Cubic K3SbTe4 from first principles

This crystal was derived from K3SbS4 (I-43m) by replacing S by Te.

How was it computed?
We optimised the atoms and lattice with plane-wave PBEsol in VASP, keeping the symmetry. We then ran the hybrid B3LYP (PySCF) on the result. For comparison we relaxed it with the machine-learned potential MACE-MPA-0 and SCAN (VASP).

Computing times, on virtual CPUs of a shared server
Method | k-points | One run
PBEsol (VASP) | 5×5×5 | not given
SCAN (VASP) | 5×5×5 | not given
B3LYP (PySCF) | 3×3×3 | 27 min on 1 CPU
MACE-MPA-0 | n/a | under 1 s on 1 CPU
One run is the wall time to compute the 8-atom cell from scratch, at fixed geometry with those k-points, plus any analysis of its bands, orbitals and charges, which differs between methods.

The B3LYP k-mesh misses a band edge, which was reached by a step of 0.58 eV along the PBEsol bands. Spin-orbit coupling is left out of the properties listed below, though the crystal holds Te.

What does the calculation predict?
Property | Method and value
Band gap (eV) | PBEsol gives 0.21, B3LYP gives 1.32, SCAN gives 0.55
Formation energy (eV/atom) | PBEsol gives −0.619, MACE-MPA-0 gives −0.694, SCAN gives −0.769
Volume per atom (Å³) | PBEsol gives 37.05, MACE-MPA-0 gives 41.72, SCAN gives 38.66
Bulk modulus (GPa) | PBEsol gives 13, MACE-MPA-0 gives 10
Harmonic-mean electron mass (m_e) | SCAN gives 0.425
Harmonic-mean hole mass (m_e) | SCAN gives 0.89
Shear modulus (GPa) | PBEsol gives 4, MACE-MPA-0 gives 3
Highest TO phonon at Γ (cm⁻¹) | PBEsol gives 183, MACE-MPA-0 gives 180

The PBEsol gap is so narrow that the bands may be crossed or inverted.

What is known of its stability?
At 0 K, PBEsol finds no imaginary vibration at the zone centre.

Where are the atoms?
{"space_group": "I-43m (No. 217)", "abc_angstrom": [8.401, 8.401, 8.401], "angles": [90, 90, 90], "sites": [["Te", "8c", 0.3108, 0.3108, 0.3108], ["K", "6b", 0, 0, 0.5], ["Sb", "2a", 0, 0, 0]]}

Sb has 4 Te at 2.75 Å.